Relaxed structures: VTc

Films of VTc with (110) faces were cut to different thicknesses. Each has the bulk's composition, and bare surfaces. The in-plane lattice was held at the bulk's, and all atoms relaxed.

VTc (Pm-3m), relaxed in r2SCAN:
{"group": "Pm-3m", "cell": {"a": 3.007}, "sites": [["Tc", "1b", 0.5, 0.5, 0.5], ["V", "1a", 0, 0, 0]]}

VTc (Pm-3m), relaxed in PBEsol:
{"group": "Pm-3m", "cell": {"a": 2.988}, "sites": [["Tc", "1b", 0.5, 0.5, 0.5], ["V", "1a", 0, 0, 0]]}

VTc (Pm-3m), relaxed in r2SCAN+SOC:
{"group": "Pm-3m", "cell": {"a": 3.007}, "sites": [["Tc", "1b", 0.5, 0.5, 0.5], ["V", "1a", 0, 0, 0]]}

The (110) surface of VTc (Pm-3m), 4.2 Å film, relaxed in r2SCAN:
4
Lattice="3.0066 0 0 0 4.252 0 0 0 15.1128" pbc="T T F"
Tc 1.503 0 6.609
V 0 2.126 6.585
V 0 0 8.527
Tc 1.503 2.126 8.504

The (110) surface of VTc (Pm-3m), 4.2 Å film, relaxed in PBEsol:
4
Lattice="2.9879 0 0 0 4.2256 0 0 0 15.1128" pbc="T T F"
Tc 1.494 0 6.604
V 0 2.113 6.6
V 0 0 8.513
Tc 1.494 2.113 8.509

The (110) surface of VTc (Pm-3m), 4.2 Å film, relaxed in r2SCAN+SOC:
4
Lattice="3.0066 0 0 0 4.252 0 0 0 15.1128" pbc="T T F"
Tc 1.503 0 6.609
V 0 2.126 6.585
V 0 0 8.528
Tc 1.503 2.126 8.504

The (110) surface of VTc (Pm-3m), 6.3 Å film, relaxed in r2SCAN:
6
Lattice="3.0066 0 0 0 4.252 0 0 0 17.2256" pbc="T T F"
Tc 1.503 0 6.564
V 0 2.126 6.564
V 0 0 8.613
Tc 1.503 2.126 8.613
Tc 1.503 0 10.661
V 0 2.126 10.662

The (110) surface of VTc (Pm-3m), 6.3 Å film, relaxed in PBEsol:
6
Lattice="2.9879 0 0 0 4.2256 0 0 0 17.2256" pbc="T T F"
Tc 1.494 0 6.573
V 0 2.113 6.575
V 0 0 8.613
Tc 1.494 2.113 8.613
Tc 1.494 0 10.653
V 0 2.113 10.651

The (110) surface of VTc (Pm-3m), 6.3 Å film, relaxed in r2SCAN+SOC:
6
Lattice="3.0066 0 0 0 4.252 0 0 0 17.2256" pbc="T T F"
Tc 1.503 0 6.564
V 0 2.126 6.562
V 0 0 8.613
Tc 1.503 2.126 8.613
Tc 1.503 0 10.661
V 0 2.126 10.664

The (110) surface of VTc (Pm-3m), 8.5 Å film, relaxed in r2SCAN:
8
Lattice="3.0066 0 0 0 4.252 0 0 0 19.3384" pbc="T T F"
Tc 1.503 0 6.565
V 0 2.126 6.569
V 0 0 8.572
Tc 1.503 2.126 8.61
Tc 1.503 0 10.728
V 0 2.126 10.766
V 0 0 12.769
Tc 1.503 2.126 12.773

The (110) surface of VTc (Pm-3m), 8.5 Å film, relaxed in PBEsol:
8
Lattice="2.9879 0 0 0 4.2256 0 0 0 19.3384" pbc="T T F"
Tc 1.494 0 6.578
V 0 2.113 6.585
V 0 0 8.583
Tc 1.494 2.113 8.619
Tc 1.494 0 10.719
V 0 2.113 10.756
V 0 0 12.753
Tc 1.494 2.113 12.761

The (110) surface of VTc (Pm-3m), 8.5 Å film, relaxed in r2SCAN+SOC:
8
Lattice="3.0066 0 0 0 4.252 0 0 0 19.3384" pbc="T T F"
Tc 1.503 0 6.565
V 0 2.126 6.566
V 0 0 8.573
Tc 1.503 2.126 8.61
Tc 1.503 0 10.729
V 0 2.126 10.765
V 0 0 12.772
Tc 1.503 2.126 12.773

The (110) surface of VTc (Pm-3m), 10.6 Å film, relaxed in r2SCAN:
10
Lattice="3.0066 0 0 0 4.252 0 0 0 21.4511" pbc="T T F"
Tc 1.503 0 6.568
V 0 2.126 6.561
V 0 0 8.574
Tc 1.503 2.126 8.6
Tc 1.503 0 10.726
V 0 2.126 10.726
V 0 0 12.878
Tc 1.503 2.126 12.851
Tc 1.503 0 14.883
V 0 2.126 14.89

The (110) surface of VTc (Pm-3m), 10.6 Å film, relaxed in PBEsol:
10
Lattice="2.9879 0 0 0 4.2256 0 0 0 21.4511" pbc="T T F"
Tc 1.494 0 6.59
V 0 2.113 6.584
V 0 0 8.588
Tc 1.494 2.113 8.614
Tc 1.494 0 10.726
V 0 2.113 10.726
Tc 1.494 2.113 12.837
V 0 0 12.863
Tc 1.494 0 14.861
V 0 2.113 14.867

The (110) surface of VTc (Pm-3m), 10.6 Å film, relaxed in r2SCAN+SOC:
10
Lattice="3.0066 0 0 0 4.252 0 0 0 21.4511" pbc="T T F"
Tc 1.503 0 6.568
V 0 2.126 6.559
V 0 0 8.574
Tc 1.503 2.126 8.6
Tc 1.503 0 10.726
V 0 2.126 10.726
V 0 0 12.877
Tc 1.503 2.126 12.851
Tc 1.503 0 14.883
V 0 2.126 14.892
